YbNbO4 (I41/amd)

This crystal was built from YbVO4 (I41/amd) by replacing V by Nb.

HSE06: hybrid DFT (VASP), gave the structure
r2SCAN: meta-GGA DFT (VASP), relaxed for itself
PET-OMat-S: machine-learned potential, relaxed for itself
HLE17: meta-GGA DFT (VASP), at the HSE06 geometry

Computing times, on virtual CPUs of a shared Intel Xeon server
Method | k-points | One run
HSE06 (VASP) | 2×2×2 | 8.3 min on 4 CPUs
r2SCAN (VASP) | 6×6×6 | 6 min on 2 CPUs
HLE17 (VASP) | 6×6×6 | 8.8 min on 1 CPU
mBJ (VASP) | 6×6×6 | 22 min on 1 CPU
DD-r2SCANH (VASP) | 3×3×3 | 5 min on 16 CPUs
PET-OMat-S | n/a | under 1 s on 1 CPU
One run is the wall time to compute the 12-atom cell from scratch, at fixed geometry with those k-points, plus any analysis of its bands, orbitals and charges, which differs between methods. One run of DD-r2SCANH (VASP) leaves out the run for its permittivity. Semilocal runs correct the energies, forces and stresses of HSE06 (VASP) for a coarse k-mesh, and a single run's time leaves them out.

HSE06: The 4f electrons are frozen in the core as in Yb3+, so there are no 4f levels or moments. r2SCAN: The 4f electrons are frozen in the core as in Yb3+, so there are no 4f levels or moments. HLE17: The 4f electrons are frozen in the core as in Yb3+, so there are no 4f levels or moments. HSE06 (VASP): The Yb_3 pseudopotential probably shares the error of its neighbour Lu_3, which makes bonds to O and F up to about 1% shorter than in all-electron runs with the same functional, and volumes up to 4% smaller. r2SCAN (VASP): The Yb_3 pseudopotential probably shares the error of its neighbour Lu_3, which makes bonds to O and F up to about 1% shorter than in all-electron runs with the same functional, and volumes up to 4% smaller. HLE17 is the meta-GGA TPSS with its exchange raised by a quarter and its correlation halved, for band gaps. The HSE06 k-mesh is coarse, which can put its gap about 0.1 eV off.

Tetragonal, I41/amd (No. 141, origin choice 1), with a = 7.114 Å, c = 6.587 Å
O 16h (0.306, 0, 0.068)
Nb 4b (0, 0, 1/2)
Yb 4a (0, 0, 0)

Yb has 8 O at 2.22 to 2.51 Å; Nb has 4 O at 1.83 Å.

Property | Method and value
Band gap (eV) | HSE06 gives 5.73, r2SCAN gives 4.54, HLE17 gives 4.35
Formation energy (eV/atom) | r2SCAN gives −3.424
Volume per atom (Å³) | HSE06 gives 13.89, r2SCAN gives 13.93, PET-OMat-S gives 14.43
Bulk modulus (GPa) | HSE06 gives 147, r2SCAN gives 150
Harmonic-mean electron mass (m_e) | r2SCAN gives 1.030, HLE17 gives 1.181
Harmonic-mean hole mass (m_e) | r2SCAN gives 1.43, HLE17 gives 1.73
Shear modulus (GPa) | HSE06 gives 35, r2SCAN gives 38

In HSE06 the gap is direct; the valence edge is mainly O p; the conduction edge is mainly Nb d and Yb d.

At 0 K, PBEsol in the program VASP finds no imaginary vibration at the zone centre, though PET-OMat-S finds almost no stiffness against one strain.